Relaxed structures: Ta5NbN6

One point defect at a time was put into Ta5NbN6: Ta vacancy (site 1 of 4); Ta vacancy (site 2 of 4); N interstitial. The perfect cell has 24 atoms. Its lattice was held, and the atoms relaxed.

Ta5NbN6 (Cm), relaxed in PBE (VASP):
{"group": "Cm", "cell": {"a": 10.463, "b": 5.847, "c": 5.233, "beta": 120.01}, "sites": [["N", "4b", 0.0545, 0.2487, 0.6076], ["N", "4b", 0.2493, 0.2516, 0.3909], ["N", "4b", 0.4462, 0.251, 0.0014], ["Nb", "2a", 0.4167, 0, 0.6667], ["Ta", "2a", 0.0826, 0.5, 0.3336], ["Ta", "2a", 0.0841, 0, 0.3333], ["Ta", "2a", 0.4166, 0.5, 0.6664], ["Ta", "4b", 0.25, 0.2505, 0]]}

A neutral Ta vacancy (site 1 of 4) in Ta5NbN6 (Cm), 24-atom cell, relaxed in PBE (VASP):
23
Lattice="0 -5.847 0 5.2315 2.9235 -0.0006 -0.001 2.9235 9.0624" pbc="T T T"
Ta 2.608 -4.373 0.001
N 4.795 -1.479 0.003
N 4.643 1.472 0.007
Ta 0.002 -2.923 1.506
Ta 0.025 -0.008 1.518
N 1.614 -4.372 1.77
N 1.557 -1.474 1.807
N 4.212 -1.471 2.746
N 4.19 1.471 2.756
Ta 2.597 -2.899 3.015
Nb 2.603 -0.018 3.018
Ta 5.218 -1.459 4.541
N 2.038 1.471 4.519
Ta 5.218 1.459 4.52
N 2.037 -1.469 4.555
Ta 2.59 0.021 6.044
Ta 2.611 2.903 6.049
N 4.18 -1.451 6.299
N 4.198 1.45 6.308
N 1.565 1.472 7.25
N 1.623 -1.471 7.287
Ta 0.011 -2.93 7.549
Nb 0.015 0.002 7.551

A neutral Ta vacancy (site 2 of 4) in Ta5NbN6 (Cm), 24-atom cell, relaxed in PBE (VASP):
23
Lattice="0 -5.847 0 5.2315 2.9235 -0.0006 -0.001 2.9235 9.0624" pbc="T T T"
Ta 2.647 -4.35 0.015
Ta 2.647 -1.497 0.015
Ta 0.029 0 1.517
N 1.707 -1.36 1.788
N 1.707 1.36 1.788
N 4.201 -1.549 2.787
N 4.201 1.549 2.787
Ta 2.563 -2.923 2.981
Nb 2.742 0 3.028
N 2.018 -1.476 4.53
Ta 5.199 -1.479 4.521
N 2.018 1.476 4.53
Ta 5.199 1.479 4.521
Ta 2.574 0 6.037
Ta 2.589 2.923 6.045
N 4.17 -1.467 6.287
N 4.17 1.467 6.287
N 1.578 -1.456 7.308
N 1.578 1.456 7.308
Ta 5.198 0 7.508
Nb 5.189 2.923 7.623
N 4.656 1.389 9.008
N 4.656 4.458 9.008

A neutral N interstitial in Ta5NbN6 (Cm), 24-atom cell, relaxed in PBE (VASP):
25
Lattice="0 -5.847 0 5.2315 2.9235 -0.0006 -0.001 2.9235 9.0624" pbc="T T T"
Ta 2.637 -1.473 0.022
N 4.679 -1.454 0.015
Ta 2.637 1.473 0.022
N 4.679 1.454 0.015
Ta 0.004 -2.923 1.514
Ta 0.015 0 1.504
N 1.592 -4.373 1.77
N 1.592 -1.474 1.77
N 4.22 -1.472 2.723
N 4.22 1.472 2.723
Ta 2.635 -2.923 3.017
Nb 2.636 0 2.998
N 2.091 -1.413 4.475
N 2.091 1.413 4.475
Ta 5.217 1.5 4.509
Ta 5.217 4.347 4.509
N 0.638 -2.923 5.671
Ta 2.616 2.923 6.036
Ta 2.591 0 6.054
N 4.126 -1.492 6.328
N 4.126 1.492 6.328
N 1.608 -1.418 7.352
N 1.608 1.418 7.352
Nb 5.219 2.923 7.55
Ta 5.212 0 7.571
